Fe2CuCo2Pt4 (C2/m)

This crystal was modelled from Fe3Co2Pt4 (C2/m) by replacing 33.3% of the Fe by Cu in an ordered pattern.

Structure relaxed by r2SCAN in the program VASP. Relaxed separately: PBEsol (VASP) and the machine-learned potential MACE-MPA-0.

Computing times, on virtual CPUs of a shared Intel Xeon server
Method | k-points | One run
r2SCAN (VASP) | 9×9×4 | not given
r2SCAN (GPAW) | 9×9×4 | 30 min on 8 CPUs
PBEsol (VASP) | 9×9×4 | not given
MACE-MPA-0 | n/a | under 1 s on 1 CPU
PBEsol+DMFT (w2dynamics) | 10×10×4 | not given
One run is the wall time to compute the 9-atom cell from scratch, at fixed geometry with those k-points, plus any analysis of its bands, orbitals and charges, which differs between methods. DMFT's k-points and times are for primitive cells, which can have fewer atoms, and one run covers its bands and all the iterations of its loop.

r2SCAN tends to overstate a metal's moments. The density of states is a broadened average over interpolated bands, and can be 20% or more from the value at the Fermi level itself. The spins were started parallel, and another order may lie lower.

data_Fe2CuCo2Pt4
_symmetry_space_group_name_H-M 'C2/m'
_symmetry_Int_Tables_number 12
_cell_length_a 8.382
_cell_length_b 3.835
_cell_length_c 7.89
_cell_angle_alpha 90
_cell_angle_beta 107.76
_cell_angle_gamma 90
loop_
_atom_site_label
_atom_site_fract_x
_atom_site_fract_y
_atom_site_fract_z
Cu1 0 0 0
Fe1 0.3335 0 0.4411
Co1 0.6799 0 0.241
Pt1 0.0093 0 0.3334
Pt2 0.3368 0 0.109

Property | Method and value
Formation energy (eV/atom) | r2SCAN gives −0.192, PBEsol gives −0.099, MACE-MPA-0 gives −0.110
Spin moment per atom (μB) | r2SCAN gives 1.23, PBEsol gives 1.13
Volume per atom (Å³) | r2SCAN gives 13.42, PBEsol gives 12.97, MACE-MPA-0 gives 13.64
Bulk modulus (GPa) | MACE-MPA-0 gives 199
Density of states within 0.4 eV of E_F (states/eV per atom) | r2SCAN gives 0.67, PBEsol gives 0.96

It has no band gap in r2SCAN, and the states at the Fermi level are mainly Pt d and Co d. Dynamical mean-field theory (PBEsol+DMFT in w2dynamics; U = 7.3 eV and J = 0.88 eV on Co d; U = 6.6 eV and J = 0.82 eV on Fe d) describes the paramagnet at 600 K. Such results depend on U and J. The paramagnet is a bad metal, in which d electrons of Fe scatter too strongly to form quasiparticles, so it has no mass enhancement. It has unscreened d moments of up to 2.5 μB.

At 0 K, MACE-MPA-0 finds no imaginary vibration in a supercell of 72 atoms. Its r2SCAN energy of mixing from Fe3Co2Pt4 and Cu3Co2Pt4 in the C2/m structure is +27 meV/atom.